Crystal record: Pd2VO4 (P42/mbc)

The starting structure is that of Pb2SnO4 (P42/mbc), with Sn replaced by V, and Pb replaced by Pd.

VASP relaxed the atoms and the lattice in PBE+U, with PBE PAW potentials (O, V_pv, Pd), a 520 eV cutoff, Gaussian smearing of 0.05 eV, U = 3.25 eV on V d and 3×3×3 k-points along the computed cell's own vectors. r2SCAN was run once at that geometry, with no U, from the same starting spins. The spins are collinear and spin–orbit coupling is left out, so no moment has an orbital part. An atom's moment is the part within a sphere round it, so the atoms' moments needn't add up to the cell's. In a test, such moments on V to Ni lay typically 0.2 to 0.4 μB from measured ordered moments. In a test, a search of spin orders like the one below ended with antiparallel spins for three in four known antiferromagnets, and with parallel ones for seven in eight ferromagnets.

Computing times, on virtual CPUs of a shared server
Method | k-points | Work | Runs | Total CPU time
PBE+U (VASP) | 3×3×3 | 1 cell of 28 atoms, relaxed | 16 | 10 h
r2SCAN (VASP) | 3×3×3 | 1 cell of 28 atoms, fixed geometry | 1 | 56 min
A total includes any relaxation, mostly from another method's geometry, and further runs for band edges, spin states, other properties or references, whose cells and meshes can differ.

A machine-learned potential finds that the relaxed structure, once disturbed, distorts and gains about 58 meV per atom or more. The atoms moved far, or the cell changed much in shape, as it relaxed. So its bonds may not be those of the starting structure. The PBE+U formation energy is against the pure elements, each relaxed by the same method but with no U on V. It includes the fitted corrections of Wang et al. (2021) that the Materials Project uses: −0.687 eV for each O and −1.700 eV for each V. In a test on known compounds, such values lay typically 0.05 eV per atom from measured enthalpies, and over 0.18 in one case of ten. It doesn't show whether the crystal is stable against other compounds.

Property | Method and value
Net spin moment of the 28-atom cell | PBE+U gives 0.00 μB, r2SCAN gives 0.00 μB
Formation energy | PBE+U gives −1.189 eV/atom
Volume | PBE+U gives 15.11 Å³ per atom

In PBE+U the state given has antiparallel spins that cancel, and a gap at the computed k-points. Its spins started with sizes of 3 μB on V. The crystal was first relaxed from a start with parallel spins, and two other patterns of signs were then tried at that geometry. The lower lay 23 meV per atom of V below the first state, so it was relaxed in its turn and is the one given. The first had parallel spins, with a net moment of 4.00 μB for this cell. An order that wasn't tried may lie lower. The relaxation kept the symmetry of the atoms and their starting spins. Any distortions of under 0.02 Å were then averaged out.

The crystal is tetragonal (P42/mbc). Its 28-atom cell in POSCAR format:
Pd2VO4
1.0
7.5149 0 0
0 7.5149 0
0 0 7.4924
O V Pd
16 4 8
Direct
0.3602 0.0739 0.5
0.6398 0.9261 0.5
0.1398 0.5739 0.5
0.8602 0.4261 0.5
0.4261 0.1398 0
0.5739 0.8602 0
0.0739 0.6398 0
0.9261 0.3602 0
0.1766 0.3234 0.75
0.8234 0.6766 0.75
0.3234 0.8234 0.25
0.6766 0.1766 0.25
0.3234 0.8234 0.75
0.6766 0.1766 0.75
0.1766 0.3234 0.25
0.8234 0.6766 0.25
0 0.5 0.75
0.5 0 0.25
0 0.5 0.25
0.5 0 0.75
0.3173 0.7495 0
0.6827 0.2505 0
0.1827 0.2495 0
0.8173 0.7505 0
0.7505 0.1827 0.5
0.2495 0.8173 0.5
0.7495 0.6827 0.5
0.2505 0.3173 0.5

Spin moments in μB, in the same order of atoms:
PBE+U: 0.00 0.00 0.00 0.00 0.00 0.00 0.00 0.00 −0.12 −0.12 −0.12 −0.12 0.12 0.12 0.12 0.12 1.55 1.55 −1.55 −1.55 0.00 0.00 0.00 0.00 0.00 0.00 0.00 0.00
r2SCAN: 0.00 0.00 0.00 0.00 0.00 0.00 0.00 0.00 −0.11 −0.11 −0.11 −0.11 0.11 0.11 0.11 0.11 1.43 1.43 −1.43 −1.43 0.00 0.00 0.00 0.00 0.00 0.00 0.00 0.00